Relaxed structures: Au2Cu2Sn3Bi

Films of Au2Cu2Sn3Bi with (11-20) faces were cut to different thicknesses. Each has the bulk's composition, and bare surfaces. The in-plane lattice was held at the bulk's, and all atoms relaxed.

Au2Cu2Sn3Bi (P3m1), relaxed in PBEsol:
{"group": "P3m1", "cell": {"a": 4.304, "c": 10.507}, "sites": [["Au", "1a", 0, 0, 0.5022], ["Au", "1a", 0, 0, 0.993], ["Bi", "1b", "1/3", "2/3", 0.1365], ["Cu", "1a", 0, 0, 0.2541], ["Cu", "1a", 0, 0, 0.7477], ["Sn", "1b", "1/3", "2/3", 0.6351], ["Sn", "1c", "2/3", "1/3", 0.3708], ["Sn", "1c", "2/3", "1/3", 0.8606]]}

The (11-20) surface of Au2Cu2Sn3Bi (P3m1), 4.3 Å film, relaxed in r2SCAN:
16
Lattice="10.6126 0 0 0 7.4879 0 0 0 15.1492" pbc="T T F"
Bi 9.001 1.398 6.287
Sn 3.822 1.483 6.474
Sn 1.468 5.998 6.463
Sn 6.899 6.058 6.517
Cu 7.986 3.767 6.769
Cu 2.645 3.736 6.903
Au 10.61 3.744 6.91
Au 5.325 3.767 6.893
Au 10.61 0 8.239
Cu 2.645 7.48 8.246
Au 5.325 0.023 8.256
Cu 7.986 0.023 8.38
Sn 6.899 2.314 8.632
Sn 1.468 2.254 8.687
Sn 3.822 5.227 8.675
Bi 9.001 5.142 8.862

The (11-20) surface of Au2Cu2Sn3Bi (P3m1), 4.3 Å film, relaxed in PBEsol:
16
Lattice="10.5071 0 0 0 7.4551 0 0 0 15.1492" pbc="T T F"
Bi 8.941 1.356 6.332
Sn 3.779 1.446 6.501
Sn 1.446 6.021 6.501
Sn 6.824 6.045 6.54
Cu 7.899 3.74 6.709
Cu 2.62 3.73 6.822
Au 5.268 3.745 6.838
Au 10.505 3.737 6.817
Cu 2.62 0.002 8.327
Au 5.268 0.017 8.312
Au 10.505 0.01 8.332
Cu 7.899 0.012 8.44
Sn 1.446 2.294 8.649
Sn 6.824 2.317 8.61
Sn 3.779 5.174 8.649
Bi 8.941 5.084 8.817

The (11-20) surface of Au2Cu2Sn3Bi (P3m1), 6.4 Å film, relaxed in r2SCAN:
24
Lattice="10.6126 0 0 0 7.4879 0 0 0 17.2983" pbc="T T F"
Bi 9.209 1.052 6.266
Sn 1.387 6.271 6.504
Cu 7.975 3.581 6.63
Au 0.033 3.681 6.573
Sn 6.808 6.197 6.614
Sn 3.777 1.444 6.703
Au 5.332 3.781 6.755
Cu 2.633 3.862 6.754
Au 0.023 0.037 8.649
Cu 2.633 0.023 8.649
Au 5.3 0.028 8.649
Cu 8.004 0.047 8.649
Sn 6.816 2.346 8.649
Sn 1.369 2.41 8.649
Bi 9.143 5.058 8.649
Sn 3.835 5.193 8.649
Au 5.332 3.781 10.544
Cu 2.633 3.862 10.544
Sn 3.777 1.444 10.595
Cu 7.975 3.581 10.668
Au 0.033 3.681 10.725
Sn 6.808 6.197 10.684
Sn 1.387 6.271 10.795
Bi 9.209 1.052 11.033

The (11-20) surface of Au2Cu2Sn3Bi (P3m1), 6.4 Å film, relaxed in PBEsol:
24
Lattice="10.5071 0 0 0 7.4551 0 0 0 17.2983" pbc="T T F"
Bi 9.126 1.058 6.285
Sn 1.358 6.241 6.518
Cu 7.89 3.581 6.616
Au 0.026 3.66 6.567
Sn 6.736 6.165 6.616
Sn 3.748 1.424 6.705
Cu 2.61 3.841 6.737
Au 5.274 3.762 6.748
Cu 2.608 0.015 8.649
Au 5.253 0.025 8.649
Cu 7.921 0.046 8.649
Au 0.016 0.054 8.649
Sn 1.356 2.418 8.649
Sn 6.759 2.353 8.649
Bi 9.074 5.024 8.649
Sn 3.8 5.152 8.649
Sn 3.748 1.424 10.594
Cu 2.61 3.841 10.561
Au 5.274 3.762 10.55
Cu 7.89 3.581 10.682
Au 0.026 3.66 10.731
Sn 6.736 6.165 10.682
Sn 1.358 6.241 10.781
Bi 9.126 1.058 11.013

The (11-20) surface of Au2Cu2Sn3Bi (P3m1), 8.6 Å film, relaxed in r2SCAN:
32
Lattice="10.6126 0 0 0 7.4879 0 0 0 19.4475" pbc="T T F"
Bi 9.071 1.195 6.317
Sn 3.744 1.293 6.529
Sn 1.585 6.185 6.507
Sn 6.792 6.161 6.536
Au 0.063 3.689 6.621
Cu 2.673 3.74 6.698
Au 5.301 3.711 6.717
Cu 7.95 3.655 6.697
Au 0.055 0.089 8.488
Au 5.282 7.483 8.548
Bi 9.156 5.136 8.606
Cu 2.651 0.021 8.715
Cu 7.944 0.088 8.661
Sn 6.703 2.43 8.723
Sn 1.459 2.46 8.671
Sn 3.859 5.079 8.66
Cu 2.651 3.765 10.733
Sn 6.703 6.174 10.725
Sn 3.859 1.335 10.787
Bi 9.156 1.392 10.841
Cu 7.944 3.832 10.786
Sn 1.459 6.204 10.777
Au 5.282 3.739 10.899
Au 0.055 3.833 10.959
Cu 2.673 7.484 12.749
Au 5.301 7.455 12.73
Au 0.063 7.433 12.827
Cu 7.95 7.399 12.751
Sn 1.585 2.441 12.941
Sn 6.792 2.417 12.911
Sn 3.744 5.037 12.919
Bi 9.071 4.939 13.13

The (11-20) surface of Au2Cu2Sn3Bi (P3m1), 8.6 Å film, relaxed in PBEsol:
32
Lattice="10.5071 0 0 0 7.4551 0 0 0 19.4475" pbc="T T F"
Bi 9.022 1.172 6.331
Sn 3.733 1.299 6.547
Sn 1.502 6.159 6.531
Au 0.05 3.658 6.605
Sn 6.704 6.126 6.55
Cu 7.872 3.632 6.675
Cu 2.641 3.734 6.702
Au 5.249 3.693 6.705
Au 0.046 0.094 8.538
Au 5.237 0.004 8.565
Bi 9.078 5.092 8.606
Cu 2.63 0.024 8.696
Cu 7.87 0.085 8.652
Sn 6.648 2.439 8.726
Sn 1.432 2.474 8.691
Sn 3.835 5.045 8.673
Sn 6.648 6.166 10.721
Sn 3.835 1.318 10.774
Bi 9.078 1.365 10.841
Cu 2.63 3.752 10.751
Cu 7.87 3.813 10.795
Sn 1.432 6.202 10.757
Au 5.237 3.732 10.882
Au 0.046 3.822 10.909
Cu 2.641 0.006 12.745
Au 5.249 7.42 12.742
Au 0.05 7.385 12.842
Cu 7.872 7.36 12.772
Sn 1.502 2.431 12.916
Sn 6.704 2.398 12.897
Sn 3.733 5.026 12.901
Bi 9.022 4.9 13.117

The (11-20) surface of Au2Cu2Sn3Bi (P3m1), 10.7 Å film, relaxed in r2SCAN:
40
Lattice="10.6126 0 0 0 7.4879 0 0 0 21.5967" pbc="T T F"
Bi 9.054 1.198 6.379
Sn 3.793 1.34 6.64
Sn 6.773 6.139 6.59
Sn 1.542 6.169 6.59
Au 0.064 3.646 6.684
Cu 7.945 3.66 6.704
Cu 2.674 3.767 6.743
Au 5.293 3.749 6.779
Au 0.053 0.079 8.533
Bi 9.157 5.105 8.626
Au 5.288 7.483 8.624
Cu 7.931 0.037 8.68
Sn 1.533 2.43 8.696
Sn 6.728 2.394 8.692
Sn 3.819 5.115 8.703
Cu 2.657 0.015 8.762
Sn 3.909 1.273 10.798
Bi 9.192 1.284 10.798
Au 0.079 3.75 10.798
Cu 2.674 3.793 10.798
Au 5.283 3.76 10.798
Cu 7.924 3.758 10.798
Sn 6.675 6.236 10.798
Sn 1.375 6.276 10.798
Cu 2.657 0.015 12.835
Cu 7.931 0.037 12.917
Sn 1.533 2.43 12.901
Sn 6.728 2.394 12.905
Sn 3.819 5.115 12.893
Bi 9.157 5.105 12.971
Au 5.288 7.483 12.973
Au 0.053 0.079 13.064
Au 5.293 3.749 14.817
Au 0.064 3.646 14.912
Cu 7.945 3.66 14.893
Cu 2.674 3.767 14.854
Sn 3.793 1.34 14.956
Sn 6.773 6.139 15.006
Sn 1.542 6.169 15.006
Bi 9.054 1.198 15.218

The (11-20) surface of Au2Cu2Sn3Bi (P3m1), 10.7 Å film, relaxed in PBEsol:
40
Lattice="10.5071 0 0 0 7.4551 0 0 0 21.5967" pbc="T T F"
Bi 8.989 1.172 6.388
Sn 1.49 6.137 6.611
Sn 6.701 6.109 6.607
Sn 3.753 1.336 6.661
Au 0.052 3.615 6.679
Cu 7.869 3.634 6.699
Cu 2.643 3.755 6.747
Au 5.241 3.728 6.774
Au 0.046 0.085 8.557
Bi 9.082 5.07 8.633
Au 5.239 7.453 8.633
Cu 7.857 0.04 8.682
Sn 1.505 2.434 8.713
Sn 6.66 2.401 8.708
Sn 3.795 5.083 8.714
Cu 2.631 0.015 8.772
Sn 3.886 1.273 10.798
Bi 9.107 1.275 10.798
Au 0.066 3.743 10.798
Cu 2.645 3.781 10.798
Au 5.236 3.757 10.798
Cu 7.856 3.751 10.798
Sn 6.623 6.221 10.798
Sn 1.349 6.255 10.798
Cu 2.631 0.015 12.825
Cu 7.857 0.04 12.915
Sn 1.505 2.434 12.884
Sn 6.66 2.401 12.889
Sn 3.795 5.083 12.883
Au 0.046 0.085 13.039
Bi 9.082 5.07 12.964
Au 5.239 7.453 12.964
Au 5.241 3.728 14.822
Cu 2.643 3.755 14.849
Sn 3.753 1.336 14.936
Au 0.052 3.615 14.918
Cu 7.869 3.634 14.897
Sn 1.49 6.137 14.986
Sn 6.701 6.109 14.99
Bi 8.989 1.172 15.209
